Relaxed structures: Cd3Zn3SeTe5

Hydrostatic pressure was applied to Cd3Zn3SeTe5. The atoms and the lattice relaxed at each pressure.

Cd3Zn3SeTe5 (P3m1), relaxed in r2SCAN0:
{"group": "P3m1", "cell": {"a": 4.401, "c": 21.88}, "sites": [["Cd", "1a", 0, 0, 0.8366], ["Cd", "1c", "2/3", "1/3", 0.0159], ["Cd", "1c", "2/3", "1/3", 0.6576], ["Se", "1a", 0, 0, 0.2961], ["Te", "1a", 0, 0, 0.6066], ["Te", "1a", 0, 0, 0.9647], ["Te", "1c", "2/3", "1/3", 0.1442], ["Te", "1c", "2/3", "1/3", 0.4472], ["Te", "1c", "2/3", "1/3", 0.7856], ["Zn", "1a", 0, 0, 0.1837], ["Zn", "1a", 0, 0, 0.4857], ["Zn", "1c", "2/3", "1/3", 0.3261]]}

Cd3Zn3SeTe5 (P3m1), at 0.5 GPa, relaxed in HSE06:
{"group": "P3m1", "cell": {"a": 4.412, "c": 21.911}, "sites": [["Cd", "1a", 0, 0, 0.8366], ["Cd", "1c", "2/3", "1/3", 0.0157], ["Cd", "1c", "2/3", "1/3", 0.6577], ["Se", "1a", 0, 0, 0.2962], ["Te", "1a", 0, 0, 0.6069], ["Te", "1a", 0, 0, 0.9647], ["Te", "1c", "2/3", "1/3", 0.1441], ["Te", "1c", "2/3", "1/3", 0.4474], ["Te", "1c", "2/3", "1/3", 0.7857], ["Zn", "1a", 0, 0, 0.1835], ["Zn", "1a", 0, 0, 0.4858], ["Zn", "1c", "2/3", "1/3", 0.326]]}

Cd3Zn3SeTe5 (P3m1), at 0.5 GPa, relaxed in PBEsol:
{"group": "P3m1", "cell": {"a": 4.355, "c": 21.695}, "sites": [["Cd", "1a", 0, 0, 0.8369], ["Cd", "1c", "2/3", "1/3", 0.0165], ["Cd", "1c", "2/3", "1/3", 0.6576], ["Se", "1a", 0, 0, 0.2964], ["Te", "1a", 0, 0, 0.606], ["Te", "1a", 0, 0, 0.9647], ["Te", "1c", "2/3", "1/3", 0.1447], ["Te", "1c", "2/3", "1/3", 0.447], ["Te", "1c", "2/3", "1/3", 0.7853], ["Zn", "1a", 0, 0, 0.1837], ["Zn", "1a", 0, 0, 0.4853], ["Zn", "1c", "2/3", "1/3", 0.3258]]}

Cd3Zn3SeTe5 (P3m1), at 0.5 GPa, relaxed in r2SCAN:
{"group": "P3m1", "cell": {"a": 4.394, "c": 21.903}, "sites": [["Cd", "1a", 0, 0, 0.8369], ["Cd", "1c", "2/3", "1/3", 0.0167], ["Cd", "1c", "2/3", "1/3", 0.6573], ["Se", "1a", 0, 0, 0.2963], ["Te", "1a", 0, 0, 0.6056], ["Te", "1a", 0, 0, 0.9648], ["Te", "1c", "2/3", "1/3", 0.1449], ["Te", "1c", "2/3", "1/3", 0.4469], ["Te", "1c", "2/3", "1/3", 0.7852], ["Zn", "1a", 0, 0, 0.1841], ["Zn", "1a", 0, 0, 0.4852], ["Zn", "1c", "2/3", "1/3", 0.3261]]}

Cd3Zn3SeTe5 (P3m1), at 0.5 GPa, relaxed in r2SCAN0:
{"group": "P3m1", "cell": {"a": 4.384, "c": 21.821}, "sites": [["Cd", "1a", 0, 0, 0.8367], ["Cd", "1c", "2/3", "1/3", 0.0161], ["Cd", "1c", "2/3", "1/3", 0.6576], ["Se", "1a", 0, 0, 0.2962], ["Te", "1a", 0, 0, 0.6064], ["Te", "1a", 0, 0, 0.9647], ["Te", "1c", "2/3", "1/3", 0.1443], ["Te", "1c", "2/3", "1/3", 0.4471], ["Te", "1c", "2/3", "1/3", 0.7855], ["Zn", "1a", 0, 0, 0.1838], ["Zn", "1a", 0, 0, 0.4856], ["Zn", "1c", "2/3", "1/3", 0.326]]}

Cd3Zn3SeTe5 (P3m1), at 1 GPa, relaxed in HSE06:
{"group": "P3m1", "cell": {"a": 4.394, "c": 21.85}, "sites": [["Cd", "1a", 0, 0, 0.8367], ["Cd", "1c", "2/3", "1/3", 0.0159], ["Cd", "1c", "2/3", "1/3", 0.6577], ["Se", "1a", 0, 0, 0.2963], ["Te", "1a", 0, 0, 0.6067], ["Te", "1a", 0, 0, 0.9646], ["Te", "1c", "2/3", "1/3", 0.1442], ["Te", "1c", "2/3", "1/3", 0.4472], ["Te", "1c", "2/3", "1/3", 0.7856], ["Zn", "1a", 0, 0, 0.1835], ["Zn", "1a", 0, 0, 0.4857], ["Zn", "1c", "2/3", "1/3", 0.3259]]}

Cd3Zn3SeTe5 (P3m1), at 1 GPa, relaxed in PBEsol:
{"group": "P3m1", "cell": {"a": 4.338, "c": 21.639}, "sites": [["Cd", "1a", 0, 0, 0.8371], ["Cd", "1c", "2/3", "1/3", 0.0167], ["Cd", "1c", "2/3", "1/3", 0.6576], ["Se", "1a", 0, 0, 0.2965], ["Te", "1a", 0, 0, 0.6057], ["Te", "1a", 0, 0, 0.9647], ["Te", "1c", "2/3", "1/3", 0.1448], ["Te", "1c", "2/3", "1/3", 0.4469], ["Te", "1c", "2/3", "1/3", 0.7852], ["Zn", "1a", 0, 0, 0.1838], ["Zn", "1a", 0, 0, 0.4852], ["Zn", "1c", "2/3", "1/3", 0.3257]]}

Cd3Zn3SeTe5 (P3m1), at 1 GPa, relaxed in r2SCAN:
{"group": "P3m1", "cell": {"a": 4.376, "c": 21.846}, "sites": [["Cd", "1a", 0, 0, 0.837], ["Cd", "1c", "2/3", "1/3", 0.0169], ["Cd", "1c", "2/3", "1/3", 0.6574], ["Se", "1a", 0, 0, 0.2964], ["Te", "1a", 0, 0, 0.6054], ["Te", "1a", 0, 0, 0.9647], ["Te", "1c", "2/3", "1/3", 0.145], ["Te", "1c", "2/3", "1/3", 0.4467], ["Te", "1c", "2/3", "1/3", 0.7851], ["Zn", "1a", 0, 0, 0.1842], ["Zn", "1a", 0, 0, 0.4851], ["Zn", "1c", "2/3", "1/3", 0.326]]}

Cd3Zn3SeTe5 (P3m1), at 1 GPa, relaxed in r2SCAN0:
{"group": "P3m1", "cell": {"a": 4.368, "c": 21.766}, "sites": [["Cd", "1a", 0, 0, 0.8369], ["Cd", "1c", "2/3", "1/3", 0.0163], ["Cd", "1c", "2/3", "1/3", 0.6576], ["Se", "1a", 0, 0, 0.2963], ["Te", "1a", 0, 0, 0.6062], ["Te", "1a", 0, 0, 0.9646], ["Te", "1c", "2/3", "1/3", 0.1444], ["Te", "1c", "2/3", "1/3", 0.447], ["Te", "1c", "2/3", "1/3", 0.7854], ["Zn", "1a", 0, 0, 0.1838], ["Zn", "1a", 0, 0, 0.4855], ["Zn", "1c", "2/3", "1/3", 0.326]]}

Cd3Zn3SeTe5 (P3m1), at 1.5 GPa, relaxed in HSE06:
{"group": "P3m1", "cell": {"a": 4.378, "c": 21.792}, "sites": [["Cd", "1a", 0, 0, 0.8368], ["Cd", "1c", "2/3", "1/3", 0.0161], ["Cd", "1c", "2/3", "1/3", 0.6577], ["Se", "1a", 0, 0, 0.2964], ["Te", "1a", 0, 0, 0.6065], ["Te", "1a", 0, 0, 0.9646], ["Te", "1c", "2/3", "1/3", 0.1442], ["Te", "1c", "2/3", "1/3", 0.4471], ["Te", "1c", "2/3", "1/3", 0.7855], ["Zn", "1a", 0, 0, 0.1836], ["Zn", "1a", 0, 0, 0.4856], ["Zn", "1c", "2/3", "1/3", 0.3258]]}

Cd3Zn3SeTe5 (P3m1), at 1.5 GPa, relaxed in PBEsol:
{"group": "P3m1", "cell": {"a": 4.323, "c": 21.586}, "sites": [["Cd", "1a", 0, 0, 0.8372], ["Cd", "1c", "2/3", "1/3", 0.017], ["Cd", "1c", "2/3", "1/3", 0.6577], ["Se", "1a", 0, 0, 0.2966], ["Te", "1a", 0, 0, 0.6055], ["Te", "1a", 0, 0, 0.9647], ["Te", "1c", "2/3", "1/3", 0.1449], ["Te", "1c", "2/3", "1/3", 0.4468], ["Te", "1c", "2/3", "1/3", 0.7851], ["Zn", "1a", 0, 0, 0.1839], ["Zn", "1a", 0, 0, 0.4851], ["Zn", "1c", "2/3", "1/3", 0.3256]]}

Cd3Zn3SeTe5 (P3m1), at 1.5 GPa, relaxed in r2SCAN0:
{"group": "P3m1", "cell": {"a": 4.352, "c": 21.714}, "sites": [["Cd", "1a", 0, 0, 0.837], ["Cd", "1c", "2/3", "1/3", 0.0165], ["Cd", "1c", "2/3", "1/3", 0.6577], ["Se", "1a", 0, 0, 0.2963], ["Te", "1a", 0, 0, 0.606], ["Te", "1a", 0, 0, 0.9646], ["Te", "1c", "2/3", "1/3", 0.1445], ["Te", "1c", "2/3", "1/3", 0.4469], ["Te", "1c", "2/3", "1/3", 0.7853], ["Zn", "1a", 0, 0, 0.1839], ["Zn", "1a", 0, 0, 0.4854], ["Zn", "1c", "2/3", "1/3", 0.3259]]}

Cd3Zn3SeTe5 (P3m1), at 2 GPa, relaxed in HSE06:
{"group": "P3m1", "cell": {"a": 4.362, "c": 21.738}, "sites": [["Cd", "1a", 0, 0, 0.8369], ["Cd", "1c", "2/3", "1/3", 0.0163], ["Cd", "1c", "2/3", "1/3", 0.6578], ["Se", "1a", 0, 0, 0.2964], ["Te", "1a", 0, 0, 0.6063], ["Te", "1a", 0, 0, 0.9646], ["Te", "1c", "2/3", "1/3", 0.1443], ["Te", "1c", "2/3", "1/3", 0.447], ["Te", "1c", "2/3", "1/3", 0.7854], ["Zn", "1a", 0, 0, 0.1837], ["Zn", "1a", 0, 0, 0.4855], ["Zn", "1c", "2/3", "1/3", 0.3258]]}

Cd3Zn3SeTe5 (P3m1), at 2 GPa, relaxed in PBEsol:
{"group": "P3m1", "cell": {"a": 4.307, "c": 21.536}, "sites": [["Cd", "1a", 0, 0, 0.8373], ["Cd", "1c", "2/3", "1/3", 0.0172], ["Cd", "1c", "2/3", "1/3", 0.6577], ["Se", "1a", 0, 0, 0.2967], ["Te", "1a", 0, 0, 0.6053], ["Te", "1a", 0, 0, 0.9647], ["Te", "1c", "2/3", "1/3", 0.145], ["Te", "1c", "2/3", "1/3", 0.4466], ["Te", "1c", "2/3", "1/3", 0.785], ["Zn", "1a", 0, 0, 0.184], ["Zn", "1a", 0, 0, 0.4849], ["Zn", "1c", "2/3", "1/3", 0.3255]]}

Cd3Zn3SeTe5 (P3m1), at 2 GPa, relaxed in r2SCAN:
{"group": "P3m1", "cell": {"a": 4.344, "c": 21.741}, "sites": [["Cd", "1a", 0, 0, 0.8373], ["Cd", "1c", "2/3", "1/3", 0.0173], ["Cd", "1c", "2/3", "1/3", 0.6575], ["Se", "1a", 0, 0, 0.2965], ["Te", "1a", 0, 0, 0.605], ["Te", "1a", 0, 0, 0.9647], ["Te", "1c", "2/3", "1/3", 0.1452], ["Te", "1c", "2/3", "1/3", 0.4465], ["Te", "1c", "2/3", "1/3", 0.7849], ["Zn", "1a", 0, 0, 0.1843], ["Zn", "1a", 0, 0, 0.4849], ["Zn", "1c", "2/3", "1/3", 0.3259]]}

Cd3Zn3SeTe5 (P3m1), at 2 GPa, relaxed in r2SCAN0:
{"group": "P3m1", "cell": {"a": 4.337, "c": 21.664}, "sites": [["Cd", "1a", 0, 0, 0.8371], ["Cd", "1c", "2/3", "1/3", 0.0167], ["Cd", "1c", "2/3", "1/3", 0.6577], ["Se", "1a", 0, 0, 0.2964], ["Te", "1a", 0, 0, 0.6059], ["Te", "1a", 0, 0, 0.9646], ["Te", "1c", "2/3", "1/3", 0.1445], ["Te", "1c", "2/3", "1/3", 0.4468], ["Te", "1c", "2/3", "1/3", 0.7852], ["Zn", "1a", 0, 0, 0.184], ["Zn", "1a", 0, 0, 0.4853], ["Zn", "1c", "2/3", "1/3", 0.3258]]}
